TaAu6Ag (C2/m)

TaAu6Ag was built from TiAu6Ag (C2/m) by replacing Ti by Ta.

We optimised the atoms and lattice with plane-wave r2SCAN in VASP, keeping the symmetry. For comparison we relaxed it with PBEsol (VASP), the machine-learned potential SevenNet-l3i5 and optPBE-vdW (VASP).

Computing times, on virtual CPUs of a shared Intel Xeon server
Method | k-points | One run
r2SCAN (VASP) | 11×11×6 | not given
r2SCAN (GPAW) | 11×11×6 | 10 min on 8 CPUs
PBEsol (VASP) | 11×11×6 | not given
optPBE-vdW (VASP) | 11×11×6 | not given
SevenNet-l3i5 | n/a | under 1 s on 1 CPU
One run is the wall time to compute the 8-atom cell from scratch, at fixed geometry with those k-points, plus any analysis of its bands, orbitals and charges, which differs between methods.

optPBE-vdW is a nonlocal van der Waals functional whose exchange was fitted to molecular dimers. The density of states is a broadened average over interpolated bands, and can be 20% or more from the value at the Fermi level itself.

data_TaAu6Ag
_symmetry_space_group_name_H-M 'C2/m'
_symmetry_Int_Tables_number 12
_cell_length_a 9.088
_cell_length_b 4.139
_cell_length_c 8.331
_cell_angle_alpha 90
_cell_angle_beta 117.35
_cell_angle_gamma 90
loop_
_atom_site_label
_atom_site_fract_x
_atom_site_fract_y
_atom_site_fract_z
Ta1 0 0 0
Ag1 0 0 0.5
Au1 0.2487 0 0.3691
Au2 0.7508 0 0.1197
Au3 0.5064 0 0.2453

Property | r2SCAN | PBEsol | SevenNet-l3i5 | optPBE-vdW
Formation energy (eV/atom) | −0.025 | −0.050 | −0.026 | −0.022
Volume per atom (Å³) | 17.39 | 16.89 | 17.87 | 18.03
Bulk modulus (GPa) | n/a | n/a | 151 | n/a
Density of states at E_F (states/eV per atom) | 0.35 | 0.36 | n/a | 0.39

It has no band gap in r2SCAN, and the states at the Fermi level are mainly Ta d and Au d. The force field EAM has no result, as its cell changes shape by over a third as it relaxes.

At 0 K, SevenNet-l3i5 finds no imaginary vibration in a supercell of 64 atoms.